Relaxed structures: MgTa2O6

In MgTa2O6, every Mg atom was replaced by Zn or Cd. Each began in the structure of MgTa2O6, and the atoms and the lattice relaxed within its symmetry.

CdTa2O6 (P42/mnm), held on the lattice of MgTa2O6, relaxed in PBEsol (GPAW):
{"group": "P4_2/mnm", "cell": {"a": 4.733, "c": 9.187}, "sites": [["Cd", "2a", 0, 0, 0], ["O", "4f", 0.1839, 0.8161, 0.5], ["O", "8j", 0.2118, 0.7882, 0.186], ["Ta", "4e", 0, 0, 0.3329]]}
